Computed properties of Mg5S2Te3 (I-4m2)

This crystal was modelled from Zn5S2Te3 (I-4m2; itself made from ZnTe by substitution) by replacing Zn by Mg.

Our DFT code relaxed the cell in r2SCAN, with our DFT code's soft PAW datasets, plane waves to 500 eV, Gaussian smearing of 0.02 eV. That geometry also served for the hybrid DSH (VASP). A copy was also relaxed with PBEsol (our DFT code).

Computing times, on virtual CPUs of a shared AMD EPYC server
Method | k-points | One run
r2SCAN (our DFT code) | 6×6×6 | 68 s on 1 CPU
PBEsol (our DFT code) | 6×6×6 | 37 s on 1 CPU
SCAN+rVV10 (VASP) | 6×6×6 | not given
HSE06 (our DFT code) | 4×4×4 | 87 s on 2 CPUs
DSH (VASP) | 4×4×4 | not given
One run is the wall time to compute the 10-atom cell from scratch, at fixed geometry with those k-points, plus any analysis of its bands, orbitals and charges, which differs between methods. One run of DSH (VASP) leaves out the run for its permittivity. Semilocal runs correct the energies, forces and stresses of HSE06 (our DFT code) for a coarse k-mesh, and a single run's time leaves them out.

Spin-orbit coupling is left out of the properties listed below, though the crystal holds Te. The formation energy's elemental references include the S8 molecule. DSH is the doubly screened hybrid on PBE, with full exact exchange at short range, a share 1/ε∞ at long range, and a range that follows from the valence electrons' density. By the cell's electronic permittivity in r2SCAN, 1/ε∞ is 21.5%.

The crystal is tetragonal (I-4m2). Its primitive cell in POSCAR format:
Mg5S2Te3
1.0
0 -4.3972 0
-4.3972 0 0
2.1986 -2.1986 -14.8835
S Mg Te
2 5 3
Direct
0.9607 0.5393 0.0785
0.5393 0.9607 0.9215
0.5 0.5 0
0.92 0.08 0.16
0.3069 0.6931 0.3862
0.6931 0.3069 0.6138
0.08 0.92 0.84
0.3636 0.1364 0.2729
0.75 0.75 0.5
0.1364 0.3636 0.7271

At 0 K, r2SCAN finds no imaginary vibration at the zone centre.

Band gap (eV): r2SCAN gives 2.91, PBEsol gives 2.23, DSH gives 3.86
Formation energy (eV/atom): r2SCAN gives −1.265, PBEsol gives −1.033
Volume per atom (Å³): r2SCAN gives 28.78, PBEsol gives 28.42
Mean static permittivity: r2SCAN gives 7.3, PBEsol gives 8.0
Bulk modulus (GPa): PBEsol gives 42
Harmonic-mean electron mass (m_e): r2SCAN gives 0.240, PBEsol gives 0.196

In r2SCAN the gap is direct; the valence edge is mainly Te p; the conduction edge is mainly Mg s.